Relaxed structures: LaZn5

In LaZn5, every Zn atom was replaced by Cu or Pt. Each began in the structure of LaZn5, and the atoms and the lattice relaxed within its symmetry.

LaZn5 (P6/mmm), relaxed in LDA (VASP):
{"group": "P6/mmm", "cell": {"a": 5.301, "c": 4.15}, "sites": [["La", "1a", 0, 0, 0], ["Zn", "2c", "1/3", "2/3", 0], ["Zn", "3g", 0, 0.5, 0.5]]}

LaZn5 (P6/mmm), relaxed in r2SCAN (our DFT code):
{"group": "P6/mmm", "cell": {"a": 5.42, "c": 4.209}, "sites": [["La", "1a", 0, 0, 0], ["Zn", "2c", "1/3", "2/3", 0], ["Zn", "3g", 0, 0.5, 0.5]]}

LaZn5 (P6/mmm), relaxed in PBE (SIESTA):
{"group": "P6/mmm", "cell": {"a": 5.405, "c": 4.237}, "sites": [["La", "1a", 0, 0, 0], ["Zn", "2c", "1/3", "2/3", 0], ["Zn", "3g", 0, 0.5, 0.5]]}

LaCu5 (P6/mmm), relaxed in PBE (SIESTA):
{"group": "P6/mmm", "cell": {"a": 5.159, "c": 4.129}, "sites": [["Cu", "2c", "1/3", "2/3", 0], ["Cu", "3g", 0, 0.5, 0.5], ["La", "1a", 0, 0, 0]]}

LaPt5 (P6/mmm), relaxed in LDA (VASP):
{"group": "P6/mmm", "cell": {"a": 5.351, "c": 4.358}, "sites": [["La", "1a", 0, 0, 0], ["Pt", "2c", "1/3", "2/3", 0], ["Pt", "3g", 0, 0.5, 0.5]]}

LaPt5 (P6/mmm), held on the lattice of LaZn5, relaxed in PBEsol (our DFT code):
{"group": "P6/mmm", "cell": {"a": 5.358, "c": 4.199}, "sites": [["La", "1a", 0, 0, 0], ["Pt", "2c", "1/3", "2/3", 0], ["Pt", "3g", 0, 0.5, 0.5]]}

LaPt5 (P6/mmm), held on the lattice of LaZn5, relaxed in LDA (VASP):
{"group": "P6/mmm", "cell": {"a": 5.301, "c": 4.15}, "sites": [["La", "1a", 0, 0, 0], ["Pt", "2c", "1/3", "2/3", 0], ["Pt", "3g", 0, 0.5, 0.5]]}

LaPt5 (P6/mmm), held on the lattice of LaZn5, relaxed in PBE (SIESTA):
{"group": "P6/mmm", "cell": {"a": 5.406, "c": 4.237}, "sites": [["La", "1a", 0, 0, 0], ["Pt", "2c", "1/3", "2/3", 0], ["Pt", "3g", 0, 0.5, 0.5]]}
